Relaxed structures: ScAl3C3

One point defect at a time was put into ScAl3C3: C vacancy (5-fold site); Al vacancy (4-fold site); Al interstitial. The perfect cell has 42 atoms. Its lattice was held, and the atoms relaxed.

A neutral C vacancy (5-fold site) in ScAl3C3 (P63/mmc), 42-atom cell, relaxed in r2SCAN (VASP):
{"group": "P-62m", "cell": {"a": 5.796, "c": 16.721}, "sites": [["Al", "1a", 0, 0, 0], ["Al", "2c", "1/3", "2/3", 0], ["Al", "2e", 0, 0, 0.3733], ["Al", "3g", 0, 0.3245, 0.5], ["Al", "4h", "1/3", "2/3", 0.3799], ["Al", "6i", 0, 0.3335, 0.1206], ["C", "2d", "1/3", "2/3", 0.5], ["C", "2e", 0, 0, 0.1629], ["C", "3f", 0, 0.3334, 0], ["C", "4h", "1/3", "2/3", 0.1628], ["C", "6i", 0, 0.3323, 0.3426], ["Sc", "6i", 0, 0.6663, 0.2488]]}

A neutral C vacancy (5-fold site) in ScAl3C3 (P63/mmc), 42-atom cell, relaxed in PBEsol (VASP):
{"group": "P-62m", "cell": {"a": 5.793, "c": 16.644}, "sites": [["Al", "1a", 0, 0, 0], ["Al", "2c", "1/3", "2/3", 0], ["Al", "2e", 0, 0, 0.3724], ["Al", "3g", 0, 0.3224, 0.5], ["Al", "4h", "1/3", "2/3", 0.379], ["Al", "6i", 0, 0.3333, 0.1215], ["C", "2d", "1/3", "2/3", 0.5], ["C", "2e", 0, 0, 0.1642], ["C", "3f", 0, 0.3334, 0], ["C", "4h", "1/3", "2/3", 0.1642], ["C", "6i", 0, 0.3321, 0.3413], ["Sc", "6i", 0, 0.6658, 0.249]]}

A neutral Al vacancy (4-fold site) in ScAl3C3 (P63/mmc), 42-atom cell, spin-polarized, relaxed in r2SCAN (VASP):
{"group": "P31m", "cell": {"a": 5.796, "c": 16.721}, "sites": [["Al", "1a", 0, 0, 0.2625], ["Al", "1a", 0, 0, 0.8716], ["Al", "2b", "1/3", "2/3", 0.2422], ["Al", "2b", "1/3", "2/3", 0.6281], ["Al", "2b", "1/3", "2/3", 0.8673], ["Al", "3c", 0, 0.3192, 0.7334], ["Al", "3c", 0, 0.3249, 0.131], ["Al", "3c", 0, 0.3451, 0.3722], ["C", "1a", 0, 0, 0.0862], ["C", "1a", 0, 0, 0.4108], ["C", "1a", 0, 0, 0.7562], ["C", "2b", "1/3", "2/3", 0.0947], ["C", "2b", "1/3", "2/3", 0.4176], ["C", "2b", "1/3", "2/3", 0.7471], ["C", "3c", 0, 0.3331, 0.2522], ["C", "3c", 0, 0.3357, 0.9188], ["C", "3c", 0, 0.3512, 0.5853], ["Sc", "3c", 0, 0.6662, 0.9998], ["Sc", "3c", 0, 0.6787, 0.5039]]}

A neutral Al vacancy (4-fold site) in ScAl3C3 (P63/mmc), 42-atom cell, spin-polarized, relaxed in PBEsol (VASP) (doubtful):
{"group": "P31m", "cell": {"a": 5.793, "c": 16.644}, "sites": [["Al", "1a", 0, 0, 0.2634], ["Al", "1a", 0, 0, 0.8724], ["Al", "2b", "1/3", "2/3", 0.2438], ["Al", "2b", "1/3", "2/3", 0.626], ["Al", "2b", "1/3", "2/3", 0.8667], ["Al", "3c", 0, 0.3162, 0.7284], ["Al", "3c", 0, 0.3253, 0.13], ["Al", "3c", 0, 0.3447, 0.3744], ["C", "1a", 0, 0, 0.0851], ["C", "1a", 0, 0, 0.4123], ["C", "1a", 0, 0, 0.757], ["C", "2b", "1/3", "2/3", 0.0932], ["C", "2b", "1/3", "2/3", 0.4195], ["C", "2b", "1/3", "2/3", 0.7461], ["C", "3c", 0, 0.3331, 0.2528], ["C", "3c", 0, 0.3358, 0.9204], ["C", "3c", 0, 0.35, 0.5853], ["Sc", "3c", 0, 0.6656, 0.9994], ["Sc", "3c", 0, 0.6796, 0.506]]}

A neutral Al interstitial in ScAl3C3 (P63/mmc), 42-atom cell, spin-polarized, relaxed in r2SCAN (VASP):
{"group": "P31m", "cell": {"a": 5.796, "c": 16.721}, "sites": [["Al", "1a", 0, 0, 0.1824], ["Al", "3c", 0, 0.3308, 0.8681], ["Al", "3c", 0, 0.3342, 0.6291], ["Al", "3c", 0, 0.3575, 0.2719], ["Al", "3c", 0, 0.6244, 0.1248], ["Al", "3c", 0, 0.6663, 0.7512], ["Al", "3c", 0, 0.6766, 0.3769], ["C", "3c", 0, 0.3069, 0.091], ["C", "3c", 0, 0.333, 0.7482], ["C", "3c", 0, 0.3406, 0.4021], ["C", "3c", 0, 0.6654, 0.9082], ["C", "3c", 0, 0.6668, 0.5857], ["C", "3c", 0, 0.6876, 0.2478], ["Sc", "1a", 0, 0, 0.5046], ["Sc", "1a", 0, 0, 0.9992], ["Sc", "2b", "1/3", "2/3", 0.5019], ["Sc", "2b", "1/3", "2/3", 0.9923]]}

A neutral Al interstitial in ScAl3C3 (P63/mmc), 42-atom cell, spin-polarized, relaxed in PBEsol (VASP):
{"group": "P31m", "cell": {"a": 5.793, "c": 16.644}, "sites": [["Al", "1a", 0, 0, 0.1813], ["Al", "3c", 0, 0.3308, 0.8691], ["Al", "3c", 0, 0.3343, 0.6281], ["Al", "3c", 0, 0.3581, 0.2718], ["Al", "3c", 0, 0.6228, 0.1242], ["Al", "3c", 0, 0.6663, 0.7512], ["Al", "3c", 0, 0.6772, 0.3776], ["C", "3c", 0, 0.3052, 0.0901], ["C", "3c", 0, 0.333, 0.7481], ["C", "3c", 0, 0.3412, 0.4036], ["C", "3c", 0, 0.6652, 0.9097], ["C", "3c", 0, 0.6668, 0.5841], ["C", "3c", 0, 0.6882, 0.2477], ["Sc", "1a", 0, 0, 0.5043], ["Sc", "1a", 0, 0, 0.9992], ["Sc", "2b", "1/3", "2/3", 0.5015], ["Sc", "2b", "1/3", "2/3", 0.9927]]}
